Relaxed structures: Rb3AuI2

Films of Rb3AuI2 with (100) faces were cut to different thicknesses. Each has the bulk's composition, and bare surfaces. Indices refer to the conventional cell of the ordered crystal (I4/mmm). The in-plane lattice was held at the bulk's, and all atoms relaxed.

Rb3AuI2 (I4/mmm), relaxed in r2SCAN+D4:
{"group": "I4/mmm", "cell": {"a": 5.125, "c": 21.659}, "sites": [["Au", "2b", 0, 0, 0.5], ["I", "4e", 0, 0, 0.1673], ["Rb", "2a", 0, 0, 0], ["Rb", "4e", 0, 0, 0.3379]]}

The (100) surface of Rb3AuI2 (I4/mmm), 5.1 Å film, relaxed in HSE06:
12
Lattice="22.0578 0 0 0 5.2103 0 0 0 15.5435" pbc="T T F"
I 7.313 2.605 6.376
I 14.745 2.605 6.376
Au 0 2.605 6.681
Rb 11.029 2.605 6.664
Rb 3.623 2.605 6.794
Rb 18.435 2.605 6.794
Rb 7.406 0 8.749
Rb 14.652 0 8.749
Rb 0 0 8.879
Au 11.029 0 8.862
I 3.716 0 9.167
I 18.342 0 9.167

The (100) surface of Rb3AuI2 (I4/mmm), 5.1 Å film, relaxed in PBEsol:
12
Lattice="21.4767 0 0 0 5.0824 0 0 0 15.5435" pbc="T T F"
I 7.115 2.541 6.399
I 14.362 2.541 6.399
Au 0 2.541 6.747
Rb 10.738 2.541 6.67
Rb 3.492 2.541 6.776
Rb 17.985 2.541 6.776
Rb 7.246 0 8.767
Au 10.738 0 8.796
Rb 14.23 0 8.767
Rb 0 0 8.874
I 3.623 0 9.144
I 17.853 0 9.144

The (100) surface of Rb3AuI2 (I4/mmm), 5.1 Å film, relaxed in r2SCAN:
12
Lattice="21.7801 0 0 0 5.1531 0 0 0 15.5435" pbc="T T F"
I 7.212 2.577 6.375
I 14.569 2.577 6.375
Rb 10.89 2.577 6.608
Au 0 2.577 6.768
Rb 3.534 2.577 6.759
Rb 18.246 2.577 6.759
Rb 7.356 0 8.784
Au 10.89 0 8.776
Rb 14.424 0 8.784
Rb 0 0 8.935
I 3.678 0 9.168
I 18.102 0 9.168

The (100) surface of Rb3AuI2 (I4/mmm), 5.1 Å film, relaxed in r2SCAN+D4:
12
Lattice="21.6578 0 0 0 5.1246 0 0 0 15.5435" pbc="T T F"
I 7.167 2.562 6.367
I 14.491 2.562 6.367
Rb 10.829 2.562 6.577
Au 0 2.562 6.785
Rb 3.51 2.562 6.751
Rb 18.148 2.562 6.751
Rb 7.319 0 8.793
Au 10.829 0 8.758
Rb 14.339 0 8.793
Rb 0 0 8.967
I 3.662 0 9.176
I 17.996 0 9.176

The (100) surface of Rb3AuI2 (I4/mmm), 7.6 Å film, relaxed in HSE06:
18
Lattice="22.0578 0 0 0 5.2103 0 0 0 18.087" pbc="T T F"
I 7.349 2.605 6.445
I 14.709 2.605 6.445
Au 0 2.605 6.571
Rb 3.618 2.605 6.551
Rb 11.029 2.605 6.648
Rb 18.439 2.605 6.551
Rb 0 0 9.044
I 3.688 0 9.044
Rb 7.399 0 9.044
Au 11.029 0 9.044
Rb 14.658 0 9.044
I 18.37 0 9.044
Rb 11.029 2.605 11.439
Au 0 2.605 11.516
Rb 3.618 2.605 11.536
Rb 18.439 2.605 11.536
I 7.349 2.605 11.642
I 14.709 2.605 11.642

The (100) surface of Rb3AuI2 (I4/mmm), 7.6 Å film, relaxed in PBEsol:
18
Lattice="21.4767 0 0 0 5.0824 0 0 0 18.087" pbc="T T F"
I 7.138 2.541 6.485
I 14.338 2.541 6.485
Rb 3.48 2.541 6.584
Rb 17.997 2.541 6.584
Au 0 2.541 6.7
Rb 10.738 2.541 6.72
Rb 0 0 9.044
I 3.597 0 9.044
Rb 7.222 0 9.044
Au 10.738 0 9.044
Rb 14.254 0 9.044
I 17.88 0 9.044
Au 0 2.541 11.387
Rb 10.738 2.541 11.367
Rb 3.48 2.541 11.503
Rb 17.997 2.541 11.503
I 7.138 2.541 11.602
I 14.338 2.541 11.602

The (100) surface of Rb3AuI2 (I4/mmm), 7.6 Å film, relaxed in r2SCAN:
18
Lattice="21.7801 0 0 0 5.1531 0 0 0 18.087" pbc="T T F"
I 7.24 2.577 6.448
I 14.54 2.577 6.448
Rb 3.526 2.577 6.538
Rb 18.254 2.577 6.538
Au 0 2.577 6.673
Rb 10.89 2.577 6.68
Rb 0 0 9.044
I 3.645 0 9.044
Rb 7.324 0 9.044
Au 10.89 0 9.044
Rb 14.456 0 9.044
I 18.135 0 9.044
Au 0 2.577 11.414
Rb 10.89 2.577 11.407
Rb 3.526 2.577 11.549
Rb 18.254 2.577 11.549
I 7.24 2.577 11.639
I 14.54 2.577 11.639

The (100) surface of Rb3AuI2 (I4/mmm), 7.6 Å film, relaxed in r2SCAN+D4:
18
Lattice="21.6578 0 0 0 5.1246 0 0 0 18.087" pbc="T T F"
Rb 3.503 2.562 6.533
I 7.196 2.562 6.45
I 14.462 2.562 6.45
Rb 18.155 2.562 6.533
Au 0 2.562 6.679
Rb 10.829 2.562 6.674
Rb 0 0 9.044
I 3.626 0 9.044
Rb 7.284 0 9.044
Au 10.829 0 9.044
Rb 14.374 0 9.044
I 18.032 0 9.044
Au 0 2.562 11.408
Rb 10.829 2.562 11.413
Rb 3.503 2.562 11.554
I 7.196 2.562 11.637
I 14.462 2.562 11.637
Rb 18.155 2.562 11.554

The (100) surface of Rb3AuI2 (I4/mmm), 10.2 Å film, relaxed in HSE06:
24
Lattice="22.0578 0 0 0 5.2103 0 0 0 20.6306" pbc="T T F"
I 7.327 2.605 6.339
I 14.731 2.605 6.339
Au 0 2.605 6.61
Rb 3.62 2.605 6.61
Rb 11.029 2.605 6.639
Rb 18.438 2.605 6.61
Rb 7.406 0 8.844
Rb 14.652 0 8.844
Rb 0 0 8.96
Au 11.029 0 8.962
I 3.68 0 9.067
I 18.377 0 9.067
I 7.348 2.605 11.564
I 14.709 2.605 11.564
Au 0 2.605 11.669
Rb 11.029 2.605 11.67
Rb 3.623 2.605 11.787
Rb 18.435 2.605 11.787
Rb 0 0 13.992
Rb 7.409 0 14.02
Au 11.029 0 14.021
Rb 14.649 0 14.02
I 3.702 0 14.292
I 18.356 0 14.292

The (100) surface of Rb3AuI2 (I4/mmm), 10.2 Å film, relaxed in PBEsol:
24
Lattice="21.4767 0 0 0 5.0824 0 0 0 20.6306" pbc="T T F"
I 7.125 2.541 6.407
I 14.352 2.541 6.407
Rb 3.486 2.541 6.67
Rb 17.991 2.541 6.67
Au 0 2.541 6.794
Rb 10.738 2.541 6.759
Rb 7.234 0 8.886
Rb 14.243 0 8.886
Rb 0 0 9.047
Au 10.738 0 9.024
I 3.595 0 9.103
I 17.882 0 9.103
I 7.144 2.541 11.528
I 14.333 2.541 11.528
Au 0 2.541 11.606
Rb 10.738 2.541 11.584
Rb 3.504 2.541 11.745
Rb 17.972 2.541 11.745
Au 10.738 0 13.837
Rb 0 0 13.872
Rb 7.253 0 13.961
Rb 14.224 0 13.961
I 3.614 0 14.224
I 17.863 0 14.224

The (100) surface of Rb3AuI2 (I4/mmm), 10.2 Å film, relaxed in r2SCAN:
24
Lattice="21.7801 0 0 0 5.1531 0 0 0 20.6306" pbc="T T F"
I 7.225 2.577 6.358
I 14.555 2.577 6.358
Rb 3.528 2.577 6.6
Rb 18.252 2.577 6.6
Rb 10.89 2.577 6.695
Au 0 2.577 6.759
Rb 7.335 0 8.878
Rb 14.445 0 8.878
Rb 0 0 9.047
Au 10.89 0 9.007
I 3.643 0 9.079
I 18.137 0 9.079
Au 0 2.577 11.623
I 7.247 2.577 11.551
Rb 10.89 2.577 11.583
I 14.533 2.577 11.551
Rb 3.555 2.577 11.752
Rb 18.225 2.577 11.752
Rb 0 0 13.935
Au 10.89 0 13.872
Rb 7.362 0 14.03
Rb 14.418 0 14.03
I 3.665 0 14.273
I 18.115 0 14.273

The (100) surface of Rb3AuI2 (I4/mmm), 10.2 Å film, relaxed in r2SCAN+D4:
24
Lattice="21.6578 0 0 0 5.1246 0 0 0 20.6306" pbc="T T F"
I 7.183 2.562 6.365
I 14.475 2.562 6.365
Rb 3.504 2.562 6.598
Rb 18.154 2.562 6.598
Rb 10.829 2.562 6.697
Au 0 2.562 6.776
Rb 7.297 0 8.885
Rb 14.361 0 8.885
Au 10.829 0 9.016
Rb 0 0 9.062
I 3.626 0 9.083
I 18.032 0 9.083
I 7.203 2.562 11.548
I 14.454 2.562 11.548
Au 0 2.562 11.614
Rb 10.829 2.562 11.569
Rb 3.532 2.562 11.745
Rb 18.126 2.562 11.745
Rb 0 0 13.934
Au 10.829 0 13.855
Rb 7.325 0 14.032
Rb 14.332 0 14.032
I 3.646 0 14.265
I 18.012 0 14.265
